Relaxed structures: ZrSiC2

Hydrostatic pressure was applied to ZrSiC2. The atoms and the lattice relaxed at each pressure.

ZrSiC2 (R3m), relaxed in LDA (Quantum ESPRESSO):
{"group": "R3m", "cell": {"a": 3.261, "c": 16.78}, "sites": [["C", "3a", 0, 0, 0.5119], ["C", "3a", 0, 0, 0.9906], ["Si", "3a", 0, 0, 0.6241], ["Zr", "3a", 0, 0, 0.1234]]}

ZrSiC2 (R3m), at 5 GPa, relaxed in r2SCAN (VASP):
{"group": "R3m", "cell": {"a": 3.273, "c": 16.783}, "sites": [["C", "3a", 0, 0, 0.0095], ["C", "3a", 0, 0, 0.488], ["Si", "3a", 0, 0, 0.3762], ["Zr", "3a", 0, 0, 0.8763]]}

ZrSiC2 (R3m), at 5 GPa, relaxed in PBEsol (GPAW):
{"group": "R3m", "cell": {"a": 3.252, "c": 16.734}, "sites": [["C", "3a", 0, 0, 0.0093], ["C", "3a", 0, 0, 0.4883], ["Si", "3a", 0, 0, 0.3757], ["Zr", "3a", 0, 0, 0.8768]]}

ZrSiC2 (R3m), at 5 GPa, relaxed in LDA (Quantum ESPRESSO):
{"group": "R3m", "cell": {"a": 3.227, "c": 16.663}, "sites": [["C", "3a", 0, 0, 0.5123], ["C", "3a", 0, 0, 0.9904], ["Si", "3a", 0, 0, 0.6243], ["Zr", "3a", 0, 0, 0.123]]}

ZrSiC2 (R3m), at 10 GPa, relaxed in r2SCAN (VASP):
{"group": "R3m", "cell": {"a": 3.241, "c": 16.675}, "sites": [["C", "3a", 0, 0, 0.0097], ["C", "3a", 0, 0, 0.4877], ["Si", "3a", 0, 0, 0.376], ["Zr", "3a", 0, 0, 0.8766]]}

ZrSiC2 (R3m), at 10 GPa, relaxed in PBEsol (GPAW):
{"group": "R3m", "cell": {"a": 3.22, "c": 16.623}, "sites": [["C", "3a", 0, 0, 0.0095], ["C", "3a", 0, 0, 0.4879], ["Si", "3a", 0, 0, 0.3755], ["Zr", "3a", 0, 0, 0.8771]]}

ZrSiC2 (R3m), at 10 GPa, relaxed in LDA (Quantum ESPRESSO):
{"group": "R3m", "cell": {"a": 3.197, "c": 16.557}, "sites": [["C", "3a", 0, 0, 0.5126], ["C", "3a", 0, 0, 0.9902], ["Si", "3a", 0, 0, 0.6245], ["Zr", "3a", 0, 0, 0.1227]]}

ZrSiC2 (R3m), at 20 GPa, relaxed in r2SCAN (VASP):
{"group": "R3m", "cell": {"a": 3.185, "c": 16.489}, "sites": [["C", "3a", 0, 0, 0.01], ["C", "3a", 0, 0, 0.4871], ["Si", "3a", 0, 0, 0.3757], ["Zr", "3a", 0, 0, 0.8773]]}

ZrSiC2 (R3m), at 20 GPa, relaxed in PBEsol (GPAW):
{"group": "R3m", "cell": {"a": 3.166, "c": 16.432}, "sites": [["C", "3a", 0, 0, 0.0097], ["C", "3a", 0, 0, 0.4874], ["Si", "3a", 0, 0, 0.3752], ["Zr", "3a", 0, 0, 0.8777]]}

ZrSiC2 (R3m), at 20 GPa, relaxed in LDA (Quantum ESPRESSO):
{"group": "R3m", "cell": {"a": 3.144, "c": 16.376}, "sites": [["C", "3a", 0, 0, 0.5131], ["C", "3a", 0, 0, 0.99], ["Si", "3a", 0, 0, 0.6248], ["Zr", "3a", 0, 0, 0.122]]}
